Hf3TiRu2Pt2Sb4 (C2)

Hf3TiRu2Pt2Sb4 was built from Ti2RuPtSb2 (I-42d) by replacing 75% of the Ti by Hf in an ordered pattern.

How was it computed?
Our DFT code relaxed the cell in HSE06, with our DFT code's soft PAW datasets, plane waves to 420 eV, Gaussian smearing of 0.02 eV, and energies, forces and stresses corrected to twice the k-points along each axis by r2SCAN's change. A copy was also relaxed with r2SCAN (our DFT code) and the machine-learned potential SevenNet-l3i5.

Computing times, on virtual CPUs of a shared AMD EPYC server
Method | k-points | One run
HSE06 (our DFT code) | 3×3×3 | 1.8 min on 2 CPUs
r2SCAN (our DFT code) | 6×6×6 | 3.3 min on 2 CPUs
r2SCANh (VASP) | 3×3×3 | not given
SevenNet-l3i5 | n/a | under 1 s on 1 CPU
One run is the wall time to compute the 12-atom cell from scratch, at fixed geometry with those k-points, plus any analysis of its bands, orbitals and charges, which differs between methods. Semilocal runs correct the energies, forces and stresses of HSE06 (our DFT code) for a coarse k-mesh, and a single run's time leaves them out.

Spin-orbit coupling is left out of the properties listed below, though the crystal holds Pt and Sb. The HSE06 k-mesh is coarse, which can put its gap about 0.05 eV off.

What does the calculation predict?
Method | Band gap (eV) | Formation energy (eV/atom) | Volume per atom (Å³) | Bulk modulus (GPa)
HSE06 | 1.57 | −1.026 | 20.36 | n/a
r2SCAN | 1.23 | −0.915 | 20.56 | n/a
SevenNet-l3i5 | n/a | −0.793 | 21.02 | 145

In HSE06 the gap is indirect.

What is known of its stability?
At 0 K, HSE06 finds no imaginary vibration at the zone centre. Its HSE06 energy of mixing from Ti2RuPtSb2 and Hf2RuPtSb2 in the I-42d structure is +5 meV/atom.

Where are the atoms?
The crystal is monoclinic (C2). Its primitive cell in POSCAR format:
Hf3TiRu2Pt2Sb4
1.0
6.2421 0.0064 4.4339
6.2311 0.009 -4.4184
-6.2311 4.4184 -0.009
Hf Ti Ru Sb Pt
3 1 2 4 2
Direct
0.6295 0.6257 0.5052
0.375 0.8802 0.0052
0.1205 0.1257 0.4962
0.875 0.3654 0.9904
0.7535 0.2526 0.5104
0.9965 0.007 0.9991
0.1161 0.6263 0.9922
0.375 0.3667 0.4917
0.6339 0.1261 0.0102
0.875 0.8823 0.5073
0.2449 0.7444 0.4925
0.5051 0.4976 0.9996